Relaxed structures: Ga5As2Sb3

Films of Ga5As2Sb3 with (100) faces were cut to different thicknesses. Each has the bulk's composition, and bare surfaces. Indices refer to the conventional cell of the ordered crystal (Imm2). On the cubic axes of the simpler crystal in which As and Sb aren't told apart, (100) is of the type {110}. The in-plane lattice was held at the bulk's, and all atoms relaxed.

Ga5As2Sb3 (Imm2), relaxed in r2SCAN:
{"group": "Imm2", "cell": {"a": 4.213, "b": 21.067, "c": 5.925}, "sites": [["As", "4d", 0, 0.2034, 0.2478], ["Ga", "2b", 0, 0.5, 0.0131], ["Ga", "4d", 0, 0.1066, 0.0138], ["Ga", "4d", 0, 0.2937, 0.9808], ["Sb", "2a", 0, 0, 0.2516], ["Sb", "4d", 0, 0.3944, 0.2503]]}

Ga5As2Sb3 (Imm2), relaxed in PBEsol:
{"group": "Imm2", "cell": {"a": 4.202, "b": 21.01, "c": 5.908}, "sites": [["As", "4d", 0, 0.2966, 0.7518], ["Ga", "2a", 0, 0, 0.9863], ["Ga", "4d", 0, 0.2064, 0.0197], ["Ga", "4d", 0, 0.3934, 0.986], ["Sb", "2b", 0, 0.5, 0.7487], ["Sb", "4d", 0, 0.1058, 0.7499]]}

The (100) surface of Ga5As2Sb3 (Imm2), 4.2 Å film, relaxed in r2SCAN:
20
Lattice="5.9249 0 0 0 21.0673 0 0 0 15.1013" pbc="T T F"
Sb 4.219 8.346 6.068
Sb 4.219 12.722 6.068
Sb 4.241 0 6.212
As 4.207 4.203 6.417
As 4.207 16.865 6.417
Ga 3.2 10.534 7.14
Ga 3.142 6.232 7.227
Ga 3.142 14.835 7.227
Ga 3.227 2.17 7.337
Ga 3.227 18.898 7.337
Ga 0.264 8.364 7.764
Ga 0.264 12.704 7.764
Ga 0.18 4.302 7.874
Ga 0.18 16.766 7.874
Ga 0.238 0 7.962
As 1.244 6.331 8.685
As 1.244 14.736 8.685
Sb 1.279 10.534 8.889
Sb 1.257 2.188 9.034
Sb 1.257 18.879 9.034

The (100) surface of Ga5As2Sb3 (Imm2), 4.2 Å film, relaxed in PBEsol:
20
Lattice="5.9081 0 0 0 21.0103 0 0 0 15.1013" pbc="T T F"
Sb 4.2 8.323 6.067
Sb 4.2 12.687 6.067
Sb 4.22 0 6.207
As 4.192 4.191 6.395
As 4.192 16.819 6.395
Ga 3.136 6.214 7.239
Ga 3.199 10.505 7.16
Ga 3.136 14.796 7.239
Ga 3.225 2.164 7.348
Ga 3.225 18.846 7.348
Ga 0.27 8.341 7.753
Ga 0.27 12.669 7.753
Ga 0.245 0 7.942
Ga 0.182 4.291 7.862
Ga 0.182 16.719 7.862
As 1.238 6.314 8.706
As 1.238 14.696 8.706
Sb 1.266 10.505 8.895
Sb 1.246 2.182 9.034
Sb 1.246 18.828 9.034

The (100) surface of Ga5As2Sb3 (Imm2), 6.3 Å film, relaxed in r2SCAN:
30
Lattice="5.9249 0 0 0 21.0673 0 0 0 17.2026" pbc="T T F"
Sb 4.523 0 6.131
Sb 4.491 8.304 6.182
Sb 4.491 12.764 6.182
As 4.429 4.251 6.387
As 4.429 16.816 6.387
Ga 3.244 2.184 6.872
Ga 3.254 10.534 6.853
Ga 3.244 18.883 6.872
Ga 3.096 6.204 6.956
Ga 3.096 14.863 6.956
Ga 5.625 0 8.601
Sb 1.253 2.165 8.601
Ga 5.582 4.314 8.601
As 1.253 6.262 8.601
Ga 5.709 8.295 8.601
Sb 1.279 10.534 8.601
Ga 5.709 12.773 8.601
As 1.253 14.805 8.601
Ga 5.582 16.753 8.601
Sb 1.253 18.903 8.601
Ga 3.096 6.204 10.247
Ga 3.096 14.863 10.247
Ga 3.244 2.184 10.331
Ga 3.254 10.534 10.35
Ga 3.244 18.883 10.331
As 4.429 4.251 10.816
As 4.429 16.816 10.816
Sb 4.491 8.304 11.02
Sb 4.491 12.764 11.02
Sb 4.523 0 11.072

The (100) surface of Ga5As2Sb3 (Imm2), 6.3 Å film, relaxed in PBEsol:
30
Lattice="5.9081 0 0 0 21.0103 0 0 0 17.2026" pbc="T T F"
Sb 4.509 0 6.127
Sb 4.491 8.281 6.184
Sb 4.491 12.73 6.184
As 4.429 4.236 6.382
As 4.429 16.775 6.382
Ga 3.237 2.173 6.9
Ga 3.257 10.505 6.876
Ga 3.237 18.837 6.9
Ga 3.1 6.188 6.973
Ga 3.1 14.822 6.973
Ga 5.565 0 8.601
Sb 1.228 2.159 8.601
Ga 5.542 4.311 8.601
As 1.246 6.244 8.601
Ga 5.676 8.266 8.601
Sb 1.263 10.505 8.601
Ga 5.676 12.744 8.601
As 1.246 14.767 8.601
Ga 5.542 16.699 8.601
Sb 1.228 18.852 8.601
Ga 3.1 6.188 10.229
Ga 3.1 14.822 10.229
Ga 3.237 2.173 10.303
Ga 3.257 10.505 10.326
Ga 3.237 18.837 10.303
As 4.429 4.236 10.82
As 4.429 16.775 10.82
Sb 4.491 8.281 11.018
Sb 4.491 12.73 11.018
Sb 4.509 0 11.075

The (100) surface of Ga5As2Sb3 (Imm2), 8.4 Å film, relaxed in r2SCAN:
40
Lattice="5.9249 0 0 0 21.0673 0 0 0 19.3039" pbc="T T F"
Sb 4.532 0 6.123
Sb 4.466 8.279 6.1
Sb 4.466 12.788 6.1
As 4.448 4.253 6.413
As 4.448 16.814 6.413
Ga 3.335 10.534 6.881
Ga 3.316 2.182 6.986
Ga 3.316 18.885 6.986
Ga 3.146 6.199 7.06
Ga 3.146 14.868 7.06
Ga 5.827 8.307 8.404
Ga 5.827 12.76 8.404
Ga 5.78 0 8.489
Ga 5.683 4.309 8.549
Ga 5.683 16.758 8.549
Sb 1.351 10.534 8.582
Sb 1.341 2.178 8.692
As 1.305 6.267 8.662
As 1.305 14.801 8.662
Sb 1.341 18.889 8.692
As 4.268 4.267 10.642
Sb 4.303 8.355 10.612
Sb 4.303 12.712 10.612
As 4.268 16.8 10.642
Sb 4.314 0 10.722
Ga 2.721 6.224 10.755
Ga 2.818 10.534 10.815
Ga 2.721 14.843 10.755
Ga 2.864 2.226 10.9
Ga 2.864 18.841 10.9
Ga 0.184 4.334 12.243
Ga 0.184 16.733 12.243
Ga 0.353 8.352 12.318
Ga 0.353 12.716 12.318
Ga 0.373 0 12.423
As 1.485 6.281 12.891
As 1.485 14.787 12.891
Sb 1.503 2.254 13.204
Sb 1.569 10.534 13.181
Sb 1.503 18.813 13.204

The (100) surface of Ga5As2Sb3 (Imm2), 8.4 Å film, relaxed in PBEsol:
40
Lattice="5.9081 0 0 0 21.0103 0 0 0 19.3039" pbc="T T F"
Sb 4.519 0 6.127
Sb 4.454 8.255 6.105
Sb 4.454 12.756 6.105
As 4.444 4.242 6.405
As 4.444 16.768 6.405
Ga 3.339 10.505 6.911
Ga 3.315 2.175 7.013
Ga 3.315 18.835 7.013
Ga 3.147 6.182 7.088
Ga 3.147 14.829 7.088
Ga 5.805 8.287 8.402
Ga 5.805 12.724 8.402
Ga 5.757 0 8.486
Ga 5.658 4.298 8.548
Ga 5.658 16.712 8.548
Sb 1.342 10.505 8.594
Sb 1.331 2.175 8.705
As 1.294 6.25 8.673
As 1.294 14.76 8.673
Sb 1.331 18.836 8.705
As 4.248 4.255 10.631
Sb 4.285 8.331 10.599
Sb 4.285 12.68 10.599
As 4.248 16.755 10.631
Sb 4.296 0 10.71
Ga 2.704 6.207 10.755
Ga 2.803 10.505 10.818
Ga 2.704 14.803 10.755
Ga 2.851 2.219 10.902
Ga 2.851 18.792 10.902
Ga 0.193 4.324 12.216
Ga 0.193 16.687 12.216
Ga 0.361 8.33 12.291
Ga 0.361 12.68 12.291
Ga 0.385 0 12.393
As 1.49 6.263 12.899
As 1.49 14.747 12.899
Sb 1.5 2.251 13.199
Sb 1.565 10.505 13.177
Sb 1.5 18.76 13.199
